Relaxed structures: ZnHgTe2

Biaxial strain was applied to ZnHgTe2 in the (0001) plane. Positive strain is tensile. Indices refer to the conventional cell of the ordered crystal (R3m). On the cubic axes of the simpler crystal in which Zn and Hg aren't told apart, (0001) is of the type {111}. The atoms and the rest of the lattice relaxed, so that the only stress is the imposed one.

ZnHgTe2 (R3m), -2% biaxial strain in the (0001) plane, relaxed in PBE (GPAW):
{"group": "R3m", "cell": {"a": 4.434, "c": 22.546}, "sites": [["Hg", "3a", 0, 0, 0.4967], ["Te", "3a", 0, 0, 0.371], ["Te", "3a", 0, 0, 0.8822], ["Zn", "3a", 0, 0, 0.0002]]}

ZnHgTe2 (R3m), -1% biaxial strain in the (0001) plane, relaxed in PBE (GPAW):
{"group": "R3m", "cell": {"a": 4.479, "c": 22.391}, "sites": [["Hg", "3a", 0, 0, 0.4974], ["Te", "3a", 0, 0, 0.3705], ["Te", "3a", 0, 0, 0.8815], ["Zn", "3a", 0, 0, 0.0005]]}

ZnHgTe2 (R3m), +1% biaxial strain in the (0001) plane, relaxed in PBE (GPAW):
{"group": "R3m", "cell": {"a": 4.57, "c": 22.094}, "sites": [["Hg", "3a", 0, 0, 0.5011], ["Te", "3a", 0, 0, 0.1196], ["Te", "3a", 0, 0, 0.6303], ["Zn", "3a", 0, 0, 0.9989]]}

ZnHgTe2 (R3m), +2% biaxial strain in the (0001) plane, relaxed in PBE (GPAW):
{"group": "R3m", "cell": {"a": 4.615, "c": 21.949}, "sites": [["Hg", "3a", 0, 0, 0.5004], ["Te", "3a", 0, 0, 0.1202], ["Te", "3a", 0, 0, 0.6307], ["Zn", "3a", 0, 0, 0.9987]]}

ZnHgTe2 (R3m), +2% biaxial strain in the (0001) plane, other dimensions held, relaxed in PBE (GPAW):
{"group": "R3m", "cell": {"a": 4.615, "c": 22.24}, "sites": [["Hg", "3a", 0, 0, 0.5008], ["Te", "3a", 0, 0, 0.1198], ["Te", "3a", 0, 0, 0.6302], ["Zn", "3a", 0, 0, 0.9991]]}
